Monoclinic Fe5MnCoNi5 from first principles

This crystal was built from Fe5Co2Ni5 (C2/m) by replacing 50% of the Co by Mn in an ordered pattern.

PBEsol: plane-wave DFT, gave the structure
HSE06: hybrid DFT, at the PBEsol geometry
PET-OMat-S: machine-learned potential, relaxed for itself

Computing times, on virtual CPUs of a shared AMD EPYC server
Method | k-points | One run
PBEsol | 9×9×5 | 3.4 min on 2 CPUs
r2SCAN | 9×9×5 | 3.1 min on 2 CPUs
HSE06 | 9×9×5 | 5 min on 16 CPUs
PET-OMat-S | n/a | under 1 s on 1 CPU
PBEsol+DMFT (w2dynamics) | 10×10×10 | not given
One run is the wall time to compute the 12-atom cell from scratch, at fixed geometry with those k-points, plus any analysis of its bands, orbitals and charges, which differs between methods. DMFT's k-points and times are for primitive cells, which can have fewer atoms, and one run covers its bands and all the iterations of its loop.

The formation energy's elemental references include antiferromagnetic fcc Mn. HSE06 tends to make a metal's bands too wide and its moments too large, so a GGA is often nearer to measurement. The spins were started parallel, and another order may lie lower.

Method | Formation energy (eV/atom) | Spin moment per atom (μB) | Volume per atom (Å³) | Bulk modulus (GPa)
PBEsol | 0.027 | 1.65 | 10.86 | n/a
HSE06 | n/a | 2.02 | n/a | n/a
PET-OMat-S | −0.002 | n/a | 11.25 | 120

It has no band gap in PBEsol, and the states at the Fermi level are mainly Fe d and Ni d. It has none in HSE06 either. The force field MEAM disagrees on the bulk modulus, giving 178 GPa. Dynamical mean-field theory (PBEsol+DMFT in w2dynamics; U = 7.3 eV and J = 0.88 eV on Co d; U = 6.6 eV and J = 0.82 eV on Fe d; U = 6 eV and J = 0.76 eV on Mn d; U = 8.5 eV and J = 0.93 eV on Ni d) describes the paramagnet at 600 K. Such results depend on U and J. The paramagnet is a bad metal, in which d electrons of Fe and Mn scatter too strongly to form quasiparticles, so it has no mass enhancement. It has unscreened d moments of up to 2.5 μB.

At 0 K, PET-OMat-S finds no imaginary vibration in a supercell of 48 atoms. In PBEsol it is unstable against its elements.

data_Fe5MnCoNi5
_symmetry_space_group_name_H-M 'Cm'
_symmetry_Int_Tables_number 8
_cell_length_a 10.539
_cell_length_b 3.509
_cell_length_c 7.832
_cell_angle_alpha 90
_cell_angle_beta 115.91
_cell_angle_gamma 90
loop_
_atom_site_label
_atom_site_fract_x
_atom_site_fract_y
_atom_site_fract_z
Fe1 0.0012 0 0.0002
Fe2 0.0811 0 0.75
Fe3 0.914 0 0.2478
Fe4 0.2468 0 0.2458
Fe5 0.7566 0 0.7575
Mn1 0.1687 0 0.5018
Co1 0.8328 0 0.4972
Ni1 0.4976 0 0.5001
Ni2 0.3341 0 0.0004
Ni3 0.667 0 0
Ni4 0.4183 0 0.7493
Ni5 0.5818 0 0.2499